Relaxed structures from a DFT study of interstitial P in Pb2ZrTiO6 (R3m)

They can include metastable forms and reference structures, such as a clean host or a free molecule. Learned potentials proposed many of the starting structures, and made any amorphous part.

A periodic cell (O78PPb26Ti13Zr13, charge -3), relaxed in r2SCAN:
131
Lattice="11.4679 -3.3105 4.7477 8.6009 1.6552 -9.4954 2.867 8.2762 9.4954" pbc="T T T"
O 9.976 2.436 -7.51
Ti 8.62 1.66 -6.208
O 12.797 0.892 -5.375
O 7.173 0.835 -5.3
O 8.575 3.314 -5.292
O 15.656 0.742 -5.226
O 9.987 0.826 -5.231
Pb 11.426 3.372 -4.764
Zr 11.523 0.009 -3.865
Zr 8.53 4.936 -3.859
Zr 17.06 -0.117 -3.842
O 13.166 -0.814 -3.044
O 18.741 -0.818 -2.904
O 5.476 1.817 -2.883
O 17.422 1.859 -2.921
O 10.069 4.069 -2.889
O 11.454 1.739 -2.762
O 12.74 4.182 -2.819
O 7.092 4.132 -2.707
Pb 11.533 6.636 -2.482
Pb 8.66 1.616 -2.439
Pb 14.275 1.649 -2.308
O 15.828 -0.032 -2.198
Ti 5.709 3.3 -1.497
Ti 17.181 3.333 -1.505
Ti 11.451 3.352 -1.474
O 8.55 0.042 -0.552
O 9.909 2.611 -0.558
O 11.31 5.042 -0.589
O 12.936 7.389 -0.557
O 2.899 -0.069 -0.45
O 7.048 2.411 -0.532
O 15.785 2.527 -0.496
O 18.622 2.531 -0.537
O 4.201 2.589 -0.541
O 17.117 5 -0.509
O 10.065 7.54 -0.548
O 12.767 2.667 -0.351
P 14.078 -0.311 -0.203
Pb 11.372 -0.004 -0.075
Pb 16.93 0.177 -0.112
Pb 8.702 4.889 -0.071
Pb 14.46 5.09 -0.079
Pb 5.707 0.004 -0.035
Zr 2.808 1.615 0.878
Zr 8.54 1.651 0.9
Zr 11.497 6.612 0.874
Zr 14.223 1.818 1.08
O 11.453 -1.472 1.882
O 4.431 0.901 1.871
O 10.121 0.921 1.92
O 2.899 3.399 1.896
O 8.533 3.448 1.858
O 20.1 3.428 1.87
O 14.445 3.642 1.851
O 9.979 5.704 1.879
O 12.968 5.793 1.927
O 18.705 5.829 1.949
O 15.644 5.956 1.878
O 11.482 8.39 1.878
O 7.091 0.78 1.968
O 7.278 5.899 2.005
O 15.851 1.101 2.075
Pb 8.787 8.081 2.197
Pb 8.716 -1.704 2.29
Pb 14.415 -1.708 2.254
O 12.788 1.087 2.272
Pb 5.593 3.18 2.319
Pb 17.142 3.216 2.282
Pb 11.315 3.284 2.331
Pb 14.351 8.23 2.275
Ti 20.092 4.955 3.211
Ti 5.72 -0.015 3.286
Ti 11.445 0.03 3.318
Ti 8.556 4.944 3.308
Ti 14.268 4.975 3.265
O 20.328 6.694 4.025
O 15.776 4.145 4.115
O 9.912 -0.751 4.164
O 5.691 1.65 4.213
O 4.252 4.081 4.199
O 7.144 4.14 4.223
O 10.01 4.101 4.189
O 12.884 4.11 4.191
O 18.653 4.174 4.185
O 14.297 6.64 4.214
O 12.767 -0.812 4.33
O 17.212 1.628 4.286
Pb 17.111 6.405 4.343
O 8.687 6.532 4.323
O 11.247 1.641 4.378
Pb 5.744 6.739 4.623
Pb 8.713 1.561 4.687
Pb 14.366 1.562 4.738
Pb 22.826 6.602 4.692
Pb 11.459 6.692 4.747
Zr 17.243 3.216 5.605
Zr 5.743 3.316 5.646
Zr 8.6 8.326 5.569
Zr 11.476 3.325 5.667
O 18.776 6.401 5.959
O 16.846 4.974 6.506
O 5.7 5.07 6.638
O 11.382 5.151 6.615
O 6.99 7.519 6.566
O 10.109 7.55 6.636
O 7.206 2.448 6.704
O 12.926 2.395 6.682
O 15.648 2.47 6.658
O 9.886 2.663 6.727
O 4.319 7.401 6.713
O 12.831 7.467 6.668
Pb 11.286 -0.115 6.997
Pb 14.526 4.829 7.024
Pb 8.684 4.902 7.005
Ti 17.544 6.515 7.481
Ti 14.271 1.6 8.023
Ti 5.739 6.623 7.987
Ti 11.49 6.631 8.005
O 18.691 5.552 8.667
O 15.74 5.461 8.876
O 7.181 5.822 8.888
O 10.014 5.841 8.91
O 12.891 0.778 8.979
O 14.184 3.233 8.992
O 12.861 5.875 8.995
Pb 11.604 3.242 9.43
Zr 8.651 4.999 10.344
Zr 14.382 4.996 10.35
O 12.797 4.094 11.292
O 8.538 6.786 11.351

A periodic cell (O78PPb26Ti13Zr13, charge -1), relaxed in r2SCAN:
131
Lattice="11.4679 -3.3105 4.7477 8.6009 1.6552 -9.4954 2.867 8.2762 9.4954" pbc="T T T"
O 9.924 2.541 -7.535
Ti 8.616 1.655 -6.203
O 7.227 0.755 -5.268
O 12.903 0.796 -5.286
O 15.766 0.831 -5.264
O 10.073 0.86 -5.306
O 8.524 3.281 -5.216
Pb 11.456 3.281 -4.798
Zr 17.23 -0.015 -3.855
Zr 11.486 -0.015 -3.844
Zr 8.588 4.938 -3.836
O 15.69 -0.965 -2.899
O 5.816 1.801 -2.905
O 11.469 1.766 -2.888
O 12.794 4.095 -2.858
O 18.688 -0.931 -2.804
O 12.976 -0.838 -2.791
O 17.194 1.727 -2.817
O 10.084 4.065 -2.799
O 7.034 4.324 -2.679
Pb 11.447 6.547 -2.506
Pb 8.621 1.514 -2.419
Pb 14.428 1.652 -2.443
Ti 14.355 -1.68 -1.49
Ti 11.516 3.24 -1.515
Ti 17.211 3.299 -1.498
Ti 5.722 3.307 -1.412
O 4.322 2.217 -0.621
O 12.949 2.444 -0.604
O 17.145 4.963 -0.564
O 10.23 7.6 -0.629
O 2.741 -0.052 -0.508
O 8.548 -0.013 -0.539
O 14.408 -0.024 -0.541
O 10.14 2.299 -0.539
O 15.79 2.429 -0.547
O 7.178 2.479 -0.519
O 18.679 2.54 -0.541
O 11.437 4.906 -0.52
O 13.02 7.305 -0.475
Pb 5.727 -0.044 -0.029
Pb 11.426 0.003 -0.04
Pb 17.156 -0.018 -0.002
Pb 8.914 4.643 -0.022
Pb 14.296 5.031 -0.037
Zr 2.884 1.631 0.9
Zr 8.589 1.597 0.922
Zr 14.312 1.619 0.879
Zr 11.472 6.633 0.893
Zr 17.26 6.603 0.907
O 20.54 3.478 1.597
O 3.021 3.422 1.84
O 4.338 0.683 1.908
O 10.074 0.682 1.901
O 7.043 0.755 1.897
O 12.747 0.82 1.857
O 14.192 3.38 1.904
O 12.93 5.719 1.943
O 9.853 5.824 1.879
O 15.632 5.751 1.861
O 11.509 8.384 1.887
O 11.481 -1.585 1.98
O 15.801 0.761 1.963
Pb 16.903 3.379 1.993
O 18.676 5.676 1.986
O 8.554 3.3 2.056
O 7.068 5.656 2.078
Pb 14.386 -1.74 2.34
Pb 8.719 -1.642 2.294
Pb 5.853 3.327 2.278
Pb 11.59 3.286 2.339
Pb 8.68 8.281 2.312
Pb 14.407 8.295 2.318
Ti 20.229 5.085 3.146
Ti 5.751 -0.024 3.285
Ti 11.49 -0.001 3.285
Ti 8.61 4.95 3.303
Ti 14.318 4.977 3.285
P 18.849 3.279 3.752
O 15.783 4.12 4.129
O 20.256 6.763 4.135
O 12.95 -0.75 4.212
O 5.707 1.63 4.214
O 11.431 1.706 4.165
O 4.359 4.214 4.2
O 10.074 4.217 4.219
O 14.329 6.603 4.233
O 10.068 -0.736 4.277
O 7.22 4.098 4.3
O 12.915 4.141 4.254
O 8.535 6.601 4.266
O 16.824 1.348 4.542
Pb 8.631 1.639 4.706
Pb 14.379 1.614 4.69
Pb 5.843 6.537 4.724
Pb 17.215 6.606 4.723
O 18.794 4.628 4.76
Pb 11.458 6.607 4.759
Zr 5.747 3.276 5.637
Zr 17.177 3.249 5.686
Zr 11.476 3.301 5.657
Zr 8.613 8.275 5.65
O 9.886 2.46 6.609
O 12.762 7.489 6.649
O 12.847 2.309 6.721
O 7.201 2.352 6.669
O 15.507 2.604 6.666
O 5.86 5.047 6.654
O 16.977 5.044 6.71
O 11.483 5.068 6.67
O 4.321 7.287 6.699
O 10.088 7.385 6.676
O 7.035 7.513 6.677
Pb 14.492 4.897 7.049
Pb 11.513 -0.012 7.067
Pb 8.58 4.942 7.085
Ti 14.356 1.608 7.999
Ti 5.721 6.581 8.037
Ti 11.492 6.571 8.039
O 12.986 0.623 8.869
O 7.218 5.832 8.948
O 18.674 5.813 8.928
O 14.196 3.273 8.989
O 10.059 5.764 8.987
O 15.793 5.789 9.007
O 12.928 5.87 8.98
Pb 11.644 3.275 9.328
Zr 14.413 4.98 10.386
O 12.752 4.274 11.309
O 8.585 6.676 11.424
Pb 14.327 4.952 14.213

A periodic cell (O78PPb26Ti13Zr13, charge +1), relaxed in r2SCAN:
131
Lattice="11.4679 -3.3105 4.7477 8.6009 1.6552 -9.4954 2.867 8.2762 9.4954" pbc="T T T"
O 10.015 2.363 -7.67
Ti 8.668 1.657 -6.301
O 7.164 0.838 -5.37
O 8.678 3.317 -5.361
O 10.015 0.811 -5.32
O 12.848 0.823 -5.347
O 15.679 0.716 -5.248
Pb 11.484 3.294 -4.798
Zr 11.516 0.01 -3.898
Zr 17.214 0.031 -3.865
Zr 8.557 4.918 -3.892
O 15.767 -1.001 -2.884
O 13.058 -0.839 -2.907
O 18.778 -0.816 -2.904
O 5.758 1.739 -2.858
O 11.469 1.762 -2.873
O 7.043 4.082 -2.903
O 17.154 1.761 -2.844
O 10.098 4.111 -2.847
O 12.776 4.171 -2.817
Pb 11.226 6.45 -2.484
Pb 8.638 1.626 -2.415
Pb 14.339 1.654 -2.445
Ti 14.36 -1.665 -1.54
P 4.064 0.381 -1.511
Ti 5.716 3.299 -1.482
Ti 11.457 3.302 -1.484
Ti 17.194 3.303 -1.494
O 8.808 -0.027 -0.572
O 14.421 0.041 -0.644
O 12.914 2.506 -0.573
O 18.649 2.464 -0.584
O 12.836 7.277 -0.598
O 9.99 7.409 -0.561
O 2.895 -0.26 -0.537
O 10.046 2.442 -0.549
O 7.183 2.464 -0.55
O 15.778 2.51 -0.529
O 11.349 4.926 -0.518
O 17.29 4.947 -0.536
O 4.34 2.802 -0.333
Pb 11.293 -0.004 -0.093
Pb 6.175 -0.098 0.026
Pb 17.131 0.007 -0.035
Pb 8.577 4.944 -0.047
Pb 14.328 4.933 -0.014
Zr 2.908 1.748 0.878
Zr 8.6 1.682 0.934
Zr 14.296 1.689 0.865
Zr 11.421 6.594 0.912
Zr 17.179 6.608 0.881
Pb 14.019 -1.345 1.816
O 11.417 8.388 1.835
O 11.382 -1.567 1.858
O 15.799 0.737 1.889
O 4.388 0.785 1.868
O 10.115 0.785 1.898
O 12.741 0.937 1.95
O 8.67 3.438 1.857
O 14.355 3.397 1.893
O 20.044 3.379 1.889
O 7.214 5.697 1.903
O 12.941 5.683 1.882
O 15.681 5.729 1.907
O 18.721 5.748 1.879
O 2.724 3.374 1.963
O 9.896 5.815 1.963
O 7.168 0.89 2.171
Pb 8.61 8.301 2.25
Pb 14.469 8.433 2.231
Pb 8.688 -1.714 2.318
Pb 11.488 3.323 2.299
Pb 17.208 3.288 2.296
Pb 5.726 3.406 2.264
Ti 5.772 0.031 3.265
Ti 11.457 0.039 3.269
Ti 8.596 4.971 3.285
Ti 14.347 4.983 3.253
Ti 20.058 4.959 3.255
O 12.906 -0.886 4.111
O 17.326 1.715 4.112
O 9.995 -0.808 4.174
O 7.179 4.033 4.152
O 4.317 4.134 4.159
O 10.005 4.104 4.206
O 12.874 4.138 4.179
O 15.728 4.077 4.197
O 18.617 4.21 4.211
O 14.294 6.59 4.203
O 20.129 6.623 4.172
O 5.628 1.584 4.321
O 11.426 1.627 4.264
O 8.503 6.587 4.279
Pb 5.647 6.656 4.57
Pb 11.452 -3.276 4.688
Pb 8.634 1.73 4.689
Pb 14.389 1.708 4.658
Pb 11.637 6.591 4.661
Pb 17.274 6.685 4.658
Zr 8.748 8.297 5.525
Zr 5.714 3.253 5.596
Zr 11.488 3.304 5.64
Zr 17.214 3.319 5.608
O 5.816 5.097 6.5
O 15.73 2.306 6.573
O 9.952 2.45 6.647
O 11.465 5.083 6.607
O 4.446 7.4 6.611
O 12.881 7.354 6.601
O 7.257 2.498 6.677
O 13.024 2.487 6.662
O 17.169 5.019 6.68
O 10.181 7.481 6.662
O 7.163 7.492 6.85
Pb 11.464 -0.001 7.047
Pb 8.606 4.871 7.05
Pb 14.373 4.978 7.041
Ti 5.582 6.292 7.923
Ti 14.312 1.652 8.001
Ti 11.513 6.563 7.954
O 14.478 3.323 8.906
O 7.1 5.598 8.892
O 12.936 5.735 8.901
O 10.048 5.821 8.928
O 15.784 5.814 8.922
O 12.905 0.901 8.991
O 18.604 5.79 8.994
Pb 11.394 3.265 9.459
Zr 14.331 4.913 10.379
O 12.816 4.061 11.362
O 8.555 6.7 11.407

A periodic cell (O78PPb26Ti13Zr13, charge +3), relaxed in r2SCAN:
131
Lattice="11.4679 -3.3105 4.7477 8.6009 1.6552 -9.4954 2.867 8.2762 9.4954" pbc="T T T"
O 9.94 2.467 -7.615
Ti 8.632 1.672 -6.242
O 12.946 0.733 -5.309
O 7.203 0.806 -5.278
O 15.783 0.848 -5.284
O 10.091 0.873 -5.321
O 8.62 3.306 -5.261
Pb 11.521 3.336 -4.806
Zr 8.626 4.941 -3.962
Zr 11.46 0.051 -3.862
Zr 17.236 0.034 -3.802
O 15.637 -0.869 -2.858
O 5.7 1.802 -2.89
O 11.491 1.798 -2.876
O 7.123 4.106 -2.886
O 12.785 4.18 -2.86
O 12.914 -0.944 -2.846
O 18.713 -0.9 -2.803
O 17.193 1.767 -2.829
O 10.086 4.119 -2.849
Pb 14.436 1.744 -2.451
Pb 8.649 1.796 -2.486
Pb 11.715 6.544 -2.468
Ti 14.401 -1.626 -1.514
Ti 5.748 3.297 -1.495
Ti 11.49 3.339 -1.502
Ti 17.238 3.332 -1.497
O 2.792 0.001 -0.591
O 14.336 -0.018 -0.554
O 4.326 2.431 -0.578
O 7.183 2.479 -0.586
O 10.047 2.475 -0.572
O 12.929 2.522 -0.565
O 15.8 2.469 -0.552
O 18.674 2.524 -0.58
O 17.203 4.975 -0.584
O 12.941 7.412 -0.551
O 8.575 -0.028 -0.533
O 11.462 4.966 -0.533
O 10.109 7.491 -0.388
Pb 11.474 -0.021 -0.054
Pb 14.397 4.916 -0.052
Pb 0.083 0.019 -0.014
Pb 5.764 -0.001 -0.046
Pb 17.223 0.06 -0.037
Pb 8.634 4.931 -0.027
Zr 8.602 1.657 0.848
Zr 2.903 1.639 0.881
Zr 14.306 1.62 0.852
Zr 11.546 6.608 0.931
P 19.99 4.913 1.27
O 12.791 0.722 1.838
O 8.624 3.41 1.834
O 11.386 -1.633 1.881
O 4.363 0.643 1.862
O 10.066 0.69 1.852
O 7.075 0.802 1.896
O 15.887 0.851 1.886
O 2.977 3.334 1.931
O 14.47 3.382 1.859
O 7.216 5.678 1.947
O 13.044 5.674 1.888
O 9.964 5.752 1.894
O 15.747 5.766 1.884
O 11.536 8.37 1.926
O 20.042 3.515 1.999
O 18.787 5.636 1.986
Pb 11.418 3.337 2.186
Pb 14.348 -1.685 2.306
Pb 8.637 -1.457 2.302
Pb 16.957 3.168 2.264
Pb 5.786 3.269 2.306
Pb 14.382 8.3 2.308
Pb 8.708 8.278 2.385
Ti 11.472 -0.032 3.232
Ti 8.587 4.984 3.232
Ti 14.366 4.981 3.243
Ti 5.755 -0.028 3.255
Ti 20.103 4.98 3.759
O 11.415 1.647 4.063
O 10.041 4.077 4.061
O 12.936 4.07 4.098
O 10.031 -0.811 4.219
O 12.904 -0.809 4.195
O 5.644 1.635 4.183
O 17.218 1.639 4.202
O 7.201 4.078 4.197
O 15.786 4.113 4.198
O 4.314 4.175 4.209
O 8.609 6.593 4.229
O 14.328 6.586 4.226
O 20.088 6.667 4.332
O 18.69 4.156 4.461
Pb 14.338 1.626 4.644
Pb 11.486 6.686 4.643
Pb 8.614 1.653 4.682
Pb 5.776 6.647 4.708
Pb 17.16 6.679 4.706
Zr 11.474 3.307 5.408
Zr 5.787 3.309 5.619
Zr 17.191 3.263 5.662
Zr 8.603 8.317 5.651
O 12.95 2.2 6.402
O 11.342 5.152 6.372
O 9.91 2.456 6.511
O 15.629 2.434 6.635
O 5.7 5.065 6.635
O 4.282 7.336 6.617
O 7.017 7.45 6.612
O 12.77 7.46 6.615
O 7.194 2.359 6.652
O 17.068 5.031 6.676
O 10.045 7.421 6.694
Pb 8.745 5.034 6.948
Pb 14.602 5.1 6.9
Pb 11.543 0.048 6.967
Ti 11.474 6.714 7.941
Ti 14.407 1.603 7.959
Ti 5.747 6.622 7.994
Pb 11.78 3.505 8.279
O 12.887 0.834 8.88
O 14.195 3.283 8.88
O 10.079 5.694 8.855
O 12.831 5.721 8.872
O 18.637 5.77 8.909
O 15.742 5.779 8.961
O 7.202 5.859 8.954
Zr 8.583 4.991 10.27
Zr 14.359 4.965 10.263
O 12.635 3.997 11.419
O 8.725 6.67 11.371

A periodic cell (O78PPb26Ti13Zr13, charge +5), relaxed in r2SCAN:
131
Lattice="11.4679 -3.3105 4.7477 8.6009 1.6552 -9.4954 2.867 8.2762 9.4954" pbc="T T T"
O 9.925 2.454 -7.521
Ti 8.547 1.689 -6.195
O 7.187 0.756 -5.26
O 10.024 0.827 -5.281
O 15.744 0.759 -5.305
O 12.942 0.775 -5.248
O 8.535 3.291 -5.249
Pb 11.428 3.382 -4.8
Zr 17.133 0 -3.873
Zr 8.563 4.955 -3.885
Zr 11.436 0.027 -3.849
O 10.151 4.119 -2.878
O 15.706 -0.964 -2.84
O 18.655 -0.976 -2.846
O 12.982 -0.884 -2.834
O 11.454 1.748 -2.819
O 17.268 1.682 -2.789
O 12.857 4.012 -2.849
O 5.718 1.703 -2.709
O 7.108 4.196 -2.682
Pb 14.214 1.776 -2.501
Pb 11.316 6.581 -2.474
Pb 8.657 1.593 -2.448
Ti 5.848 3.251 -1.702
Ti 14.277 -1.666 -1.488
Ti 11.45 3.319 -1.496
Ti 17.159 3.358 -1.494
O 2.965 0.01 -0.57
O 8.632 -0.009 -0.565
O 12.922 2.489 -0.559
O 11.489 4.97 -0.565
O 14.432 -0.005 -0.54
O 15.84 2.432 -0.507
O 7.176 2.484 -0.543
O 10.033 2.507 -0.539
O 18.68 2.53 -0.541
O 17.246 4.944 -0.517
O 12.962 7.412 -0.511
O 10.053 7.452 -0.543
Pb 16.948 0.081 -0.247
O 4.349 2.778 -0.208
Pb 11.399 -0.084 -0.079
Pb 14.224 5.12 -0.128
Pb 5.701 -0.016 -0.029
Pb 8.598 4.918 -0.038
Zr 2.746 1.487 0.827
Zr 8.632 1.594 0.838
Zr 14.311 1.672 0.819
P 4.377 4.078 0.764
Zr 11.447 6.639 0.879
Zr 17.163 6.638 0.854
O 3.188 3.453 1.682
O 20.21 3.407 1.849
O 11.568 -1.586 1.888
O 4.334 0.697 1.904
O 10.148 0.714 1.882
O 15.868 0.744 1.907
O 7.065 0.838 1.907
O 8.57 3.335 1.927
O 9.999 5.632 1.905
O 7.28 5.738 1.904
O 13.003 5.715 1.88
O 15.712 5.653 1.891
O 18.692 5.688 1.891
O 11.532 8.346 1.921
O 12.915 0.741 1.968
O 14.385 3.302 2.02
Pb 14.054 -1.601 2.147
Pb 17.004 3.495 2.169
Pb 8.474 -1.728 2.301
Pb 11.264 3.451 2.258
Pb 14.134 8.31 2.304
Pb 8.564 8.445 2.329
Pb 6.185 3.053 2.44
Ti 5.661 -0.052 3.236
Ti 11.385 -0.069 3.244
Ti 20.052 4.935 3.222
Ti 14.34 5.026 3.248
Ti 8.61 5.052 3.264
Pb 13.83 1.907 4.034
O 10.045 -0.889 4.221
O 12.903 -0.872 4.19
O 5.789 1.624 4.197
O 11.525 1.624 4.191
O 18.667 3.99 4.157
O 4.29 4.132 4.208
O 7.221 4.061 4.215
O 10.057 4.132 4.207
O 12.934 4.063 4.191
O 15.805 4.165 4.21
O 14.333 6.612 4.215
O 20.085 6.568 4.187
O 8.62 6.593 4.253
O 16.944 1.452 4.529
Pb 5.682 6.633 4.685
Pb 22.73 6.579 4.681
Pb 11.4 6.709 4.705
Pb 17.104 6.759 4.687
Pb 8.574 1.69 4.753
Zr 5.676 3.341 5.624
Zr 17.306 3.454 5.589
Zr 8.562 8.29 5.645
Zr 11.448 3.327 5.67
O 15.798 2.108 6.427
O 9.978 2.364 6.641
O 13.026 2.425 6.641
O 7.132 7.288 6.638
O 4.414 7.399 6.639
O 7.242 2.382 6.652
O 5.781 5.033 6.682
O 11.566 5.053 6.682
O 10.116 7.366 6.651
O 12.815 7.408 6.656
O 17.17 5.006 6.761
Pb 11.271 0.073 7.012
Pb 14.163 5.037 6.99
Pb 8.459 5.093 7.001
Ti 14.284 1.665 8.005
Ti 5.687 6.629 7.97
Ti 11.423 6.595 7.999
O 12.965 0.732 8.882
O 14.443 3.306 8.881
O 7.167 5.762 8.948
O 12.951 5.836 8.944
O 10.052 5.789 8.976
O 15.807 5.842 9.039
O 18.671 5.828 8.975
Pb 11.332 3.28 9.432
Zr 14.289 4.915 10.351
O 12.817 4.099 11.411
O 8.692 6.711 11.393

A periodic cell (O78PPb26Ti13Zr13, charge -2, atomic moments summing to 0.6 μB), relaxed in r2SCAN:
131
Lattice="11.4679 -3.3105 4.7477 8.6009 1.6552 -9.4954 2.867 8.2762 9.4954" pbc="T T T"
O 9.938 2.445 -7.534
Ti 8.614 1.648 -6.211
O 12.794 0.89 -5.366
O 7.154 0.85 -5.297
O 8.556 3.321 -5.306
O 15.647 0.749 -5.204
O 9.979 0.826 -5.239
Pb 11.447 3.353 -4.771
Zr 11.518 -0.001 -3.859
Zr 8.555 4.947 -3.863
Zr 16.997 -0.119 -3.784
O 13.129 -0.883 -3.058
O 18.691 -0.822 -2.892
O 5.478 1.809 -2.906
O 17.346 1.816 -2.899
O 10.077 4.065 -2.889
O 11.463 1.73 -2.773
O 12.749 4.161 -2.843
O 7.107 4.093 -2.747
Pb 11.511 6.673 -2.475
Pb 8.651 1.634 -2.446
Pb 14.282 1.773 -2.394
O 15.707 -0.056 -2.092
Ti 5.71 3.304 -1.506
Ti 17.161 3.33 -1.496
Ti 11.455 3.356 -1.483
O 8.621 0.035 -0.553
O 7.063 2.394 -0.559
O 4.209 2.571 -0.563
O 9.94 2.588 -0.556
O 11.334 5.04 -0.591
O 12.932 7.413 -0.556
O 10.061 7.534 -0.553
O 2.913 -0.03 -0.502
O 15.738 2.515 -0.517
O 18.578 2.5 -0.528
O 17.117 4.997 -0.536
O 12.81 2.655 -0.409
P 14.137 -0.322 -0.266
Pb 17.059 0.151 -0.077
Pb 8.712 4.899 -0.066
Pb 14.426 5.112 -0.077
Pb 5.665 -0.012 -0.037
Pb 11.329 0.063 -0.046
Zr 2.79 1.614 0.878
Zr 8.509 1.651 0.893
Zr 11.491 6.624 0.873
Zr 14.251 1.841 1.056
O 8.545 3.441 1.849
O 11.41 -1.485 1.874
O 4.41 0.885 1.867
O 10.107 0.909 1.901
O 2.864 3.389 1.885
O 20.091 3.424 1.877
O 14.405 3.631 1.868
O 9.988 5.691 1.876
O 12.978 5.812 1.913
O 18.712 5.813 1.928
O 15.653 5.929 1.869
O 11.462 8.396 1.883
O 7.08 0.774 1.969
O 15.879 1.088 2.031
O 7.284 5.879 1.99
O 12.79 0.98 2.116
Pb 8.767 8.076 2.191
Pb 8.699 -1.693 2.317
Pb 14.449 -1.714 2.282
Pb 5.577 3.185 2.317
Pb 17.156 3.235 2.281
Pb 11.292 3.276 2.323
Pb 14.338 8.218 2.281
Ti 20.077 4.961 3.218
Ti 5.709 -0.019 3.284
Ti 11.435 0.012 3.305
Ti 8.551 4.935 3.3
Ti 14.258 4.975 3.269
O 20.295 6.693 4.046
O 15.774 4.143 4.115
O 9.925 -0.757 4.184
O 5.678 1.642 4.212
O 17.24 1.62 4.25
O 4.236 4.069 4.188
O 7.14 4.122 4.208
O 10.005 4.071 4.174
O 12.872 4.146 4.204
O 18.648 4.176 4.189
O 14.299 6.651 4.188
O 12.786 -0.818 4.286
O 11.324 1.649 4.306
Pb 17.087 6.404 4.349
O 8.707 6.509 4.324
Pb 5.727 6.779 4.6
Pb 8.673 1.551 4.707
Pb 14.314 1.567 4.747
Pb 22.779 6.629 4.693
Pb 11.458 6.667 4.738
Zr 17.229 3.188 5.6
Zr 5.732 3.345 5.632
Zr 8.603 8.307 5.563
Zr 11.455 3.314 5.654
O 18.738 6.404 5.991
O 16.826 4.91 6.535
O 15.653 2.401 6.627
O 11.351 5.127 6.613
O 6.994 7.509 6.566
O 10.108 7.54 6.647
O 7.177 2.403 6.678
O 12.936 2.407 6.654
O 9.874 2.591 6.694
O 5.711 5.066 6.659
O 4.322 7.398 6.689
O 12.83 7.428 6.654
Pb 11.269 -0.128 7.004
Pb 8.681 4.933 7.013
Pb 14.487 4.865 7.024
Ti 17.489 6.455 7.499
Ti 14.266 1.61 8.011
Ti 5.732 6.625 7.971
Ti 11.491 6.63 7.999
O 18.671 5.487 8.669
O 15.758 5.526 8.879
O 7.182 5.84 8.895
O 10.01 5.845 8.909
O 12.867 0.805 8.961
O 14.218 3.249 8.961
O 12.858 5.839 8.972
Pb 11.595 3.268 9.439
Zr 8.646 4.998 10.342
Zr 14.377 5.012 10.342
O 12.81 4.085 11.295
O 8.537 6.774 11.363

A periodic cell (O78PPb26Ti13Zr13, atomic moments summing to 0.7 μB), relaxed in r2SCAN:
131
Lattice="11.4679 -3.3105 4.7477 8.6009 1.6552 -9.4954 2.867 8.2762 9.4954" pbc="T T T"
O 9.933 2.505 -7.543
Ti 8.611 1.669 -6.206
O 7.215 0.751 -5.282
O 10.062 0.84 -5.314
O 12.897 0.786 -5.285
O 15.746 0.814 -5.263
O 8.55 3.273 -5.214
Pb 11.418 3.326 -4.802
Zr 17.225 -0.016 -3.851
Zr 11.463 0.005 -3.841
Zr 8.569 4.953 -3.849
O 15.685 -0.959 -2.897
O 5.79 1.805 -2.907
O 11.426 1.773 -2.861
O 18.695 -0.921 -2.804
O 12.977 -0.816 -2.81
O 17.157 1.732 -2.822
O 10.104 4.104 -2.832
O 12.795 4.105 -2.846
O 7.047 4.3 -2.687
Pb 11.419 6.522 -2.518
Pb 8.582 1.572 -2.422
Pb 14.436 1.64 -2.449
Ti 14.359 -1.692 -1.504
Ti 11.511 3.25 -1.527
Ti 17.208 3.307 -1.502
Ti 5.71 3.316 -1.415
O 8.577 0.006 -0.556
O 14.422 -0.018 -0.557
O 4.301 2.241 -0.626
O 12.923 2.458 -0.592
O 18.69 2.529 -0.572
O 17.173 4.954 -0.551
O 10.191 7.569 -0.628
O 2.761 -0.056 -0.514
O 10.053 2.435 -0.536
O 7.171 2.491 -0.531
O 15.81 2.45 -0.507
O 11.4 4.918 -0.523
O 13.009 7.308 -0.489
Pb 14.294 5.041 -0.056
Pb 5.696 -0.065 -0.022
Pb 11.401 -0.076 -0.034
Pb 17.137 0.011 0.005
Pb 8.929 4.637 -0.027
Zr 2.878 1.638 0.898
Zr 8.572 1.573 0.907
Zr 14.259 1.583 0.859
Zr 11.478 6.633 0.886
Zr 17.268 6.595 0.918
O 20.532 3.487 1.585
O 3.017 3.422 1.836
O 11.452 -1.572 1.947
O 4.327 0.674 1.907
O 10.075 0.715 1.9
O 7.03 0.771 1.912
O 12.749 0.791 1.879
O 15.816 0.807 1.945
O 8.587 3.354 1.939
O 14.282 3.358 1.887
O 12.944 5.697 1.923
O 15.662 5.699 1.853
O 9.864 5.817 1.869
O 11.489 8.378 1.881
Pb 16.753 3.354 1.953
O 7.075 5.674 2.048
O 18.693 5.678 1.998
Pb 14.378 -1.764 2.338
Pb 8.697 -1.64 2.308
Pb 5.845 3.333 2.261
Pb 8.705 8.278 2.314
Pb 14.389 8.334 2.32
Pb 11.521 3.278 2.355
Ti 20.25 5.11 3.135
Ti 5.737 -0.015 3.293
Ti 11.478 -0.007 3.284
Ti 8.597 4.968 3.288
Ti 14.302 4.985 3.286
P 18.823 3.308 3.715
O 15.778 4.106 4.13
O 20.256 6.758 4.144
O 12.917 -0.787 4.217
O 5.7 1.624 4.226
O 11.429 1.691 4.169
O 12.911 4.129 4.237
O 4.354 4.212 4.198
O 10.062 4.18 4.18
O 14.336 6.594 4.234
O 10.042 -0.737 4.265
O 7.222 4.073 4.254
O 8.547 6.594 4.258
O 16.824 1.358 4.538
Pb 8.628 1.639 4.708
Pb 14.364 1.615 4.677
O 18.776 4.589 4.736
Pb 5.832 6.552 4.727
Pb 11.449 6.633 4.75
Pb 17.169 6.662 4.724
Zr 5.745 3.275 5.632
Zr 11.47 3.308 5.647
Zr 8.609 8.288 5.649
Zr 17.143 3.259 5.689
O 9.887 2.448 6.601
O 5.865 5.057 6.634
O 12.763 7.461 6.634
O 12.84 2.31 6.713
O 7.205 2.375 6.681
O 15.497 2.602 6.669
O 11.46 5.067 6.665
O 16.962 5.055 6.705
O 4.341 7.315 6.689
O 10.088 7.399 6.672
O 7.043 7.503 6.674
Pb 14.463 4.931 7.042
Pb 11.517 0.022 7.051
Pb 8.576 4.947 7.088
Ti 14.356 1.617 7.997
Ti 5.721 6.572 8.033
Ti 11.477 6.579 8.021
O 12.985 0.626 8.859
O 7.213 5.816 8.95
O 18.658 5.793 8.919
O 14.196 3.281 8.986
O 10.055 5.776 8.987
O 15.77 5.826 8.997
O 12.926 5.882 8.964
Pb 11.625 3.284 9.32
Zr 14.414 4.969 10.374
O 12.761 4.28 11.311
O 8.584 6.675 11.419
Pb 14.331 4.96 14.223
